Relaxed structures: LiLa2AuO2Te2

In LiLa2AuO2Te2, every La atom was replaced by Sc, Y or Lu. Each began in the structure of LiLa2AuO2Te2, and the atoms and the lattice relaxed within its symmetry.

LiLa2AuO2Te2 (P-4m2), relaxed in LDA (VASP):
{"group": "P-4m2", "cell": {"a": 4.164, "c": 9.385}, "sites": [["Au", "1b", 0.5, 0.5, 0], ["La", "2g", 0, 0.5, 0.3778], ["Li", "1a", 0, 0, 0], ["O", "1c", 0.5, 0.5, 0.5], ["O", "1d", 0, 0, 0.5], ["Te", "2g", 0, 0.5, 0.8086]]}

LiSc2AuO2Te2 (P-4m2), unstable to distortion according to a learned potential, relaxed in PBEsol (our DFT code):
{"group": "P-4m2", "cell": {"a": 3.809, "c": 9.578}, "sites": [["Au", "1b", 0.5, 0.5, 0], ["Li", "1a", 0, 0, 0], ["O", "1c", 0.5, 0.5, 0.5], ["O", "1d", 0, 0, 0.5], ["Sc", "2g", 0, 0.5, 0.4029], ["Te", "2g", 0, 0.5, 0.7869]]}

LiSc2AuO2Te2 (P-4m2), unstable to distortion according to a learned potential, relaxed in LDA (VASP):
{"group": "P-4m2", "cell": {"a": 3.776, "c": 9.494}, "sites": [["Au", "1b", 0.5, 0.5, 0], ["Li", "1a", 0, 0, 0], ["O", "1c", 0.5, 0.5, 0.5], ["O", "1d", 0, 0, 0.5], ["Sc", "2g", 0, 0.5, 0.4021], ["Te", "2g", 0, 0.5, 0.7862]]}

LiY2AuO2Te2 (P-4m2), relaxed in PBEsol (our DFT code):
{"group": "P-4m2", "cell": {"a": 3.999, "c": 9.583}, "sites": [["Au", "1b", 0.5, 0.5, 0], ["Li", "1a", 0, 0, 0], ["O", "1c", 0.5, 0.5, 0.5], ["O", "1d", 0, 0, 0.5], ["Te", "2g", 0, 0.5, 0.7981], ["Y", "2g", 0, 0.5, 0.391]]}

LiY2AuO2Te2 (P-4m2), relaxed in LDA (VASP):
{"group": "P-4m2", "cell": {"a": 3.966, "c": 9.485}, "sites": [["Au", "1b", 0.5, 0.5, 0], ["Li", "1a", 0, 0, 0], ["O", "1c", 0.5, 0.5, 0.5], ["O", "1d", 0, 0, 0.5], ["Te", "2g", 0, 0.5, 0.7976], ["Y", "2g", 0, 0.5, 0.3902]]}

LiLu2AuO2Te2 (P-4m2), unstable to distortion according to a learned potential, relaxed in PBEsol (our DFT code):
{"group": "P-4m2", "cell": {"a": 3.933, "c": 9.598}, "sites": [["Au", "1b", 0.5, 0.5, 0], ["Li", "1a", 0, 0, 0], ["Lu", "2g", 0, 0.5, 0.3933], ["O", "1c", 0.5, 0.5, 0.5], ["O", "1d", 0, 0, 0.5], ["Te", "2g", 0, 0.5, 0.7944]]}

LiLu2AuO2Te2 (P-4m2), unstable to distortion according to a learned potential, relaxed in LDA (VASP):
{"group": "P-4m2", "cell": {"a": 3.9, "c": 9.505}, "sites": [["Au", "1b", 0.5, 0.5, 0], ["Li", "1a", 0, 0, 0], ["Lu", "2g", 0, 0.5, 0.3923], ["O", "1c", 0.5, 0.5, 0.5], ["O", "1d", 0, 0, 0.5], ["Te", "2g", 0, 0.5, 0.7938]]}

LiY2AuO2Te2 (P-4m2), held on the lattice of LiLa2AuO2Te2, relaxed in r2SCAN (our DFT code):
{"group": "P-4m2", "cell": {"a": 4.24, "c": 9.691}, "sites": [["Au", "1b", 0.5, 0.5, 0], ["Li", "1a", 0, 0, 0], ["O", "1c", 0.5, 0.5, 0.5], ["O", "1d", 0, 0, 0.5], ["Te", "2g", 0, 0.5, 0.8023], ["Y", "2g", 0, 0.5, 0.4013]]}

LiY2AuO2Te2 (P-4m2), held on the lattice of LiLa2AuO2Te2, relaxed in PBEsol (our DFT code):
{"group": "P-4m2", "cell": {"a": 4.196, "c": 9.494}, "sites": [["Au", "1b", 0.5, 0.5, 0], ["Li", "1a", 0, 0, 0], ["O", "1c", 0.5, 0.5, 0.5], ["O", "1d", 0, 0, 0.5], ["Te", "2g", 0, 0.5, 0.801], ["Y", "2g", 0, 0.5, 0.3994]]}

LiY2AuO2Te2 (P-4m2), held on the lattice of LiLa2AuO2Te2, relaxed in LDA (VASP):
{"group": "P-4m2", "cell": {"a": 4.165, "c": 9.379}, "sites": [["Au", "1b", 0.5, 0.5, 0], ["Li", "1a", 0, 0, 0], ["O", "1c", 0.5, 0.5, 0.5], ["O", "1d", 0, 0, 0.5], ["Te", "2g", 0, 0.5, 0.8004], ["Y", "2g", 0, 0.5, 0.3988]]}
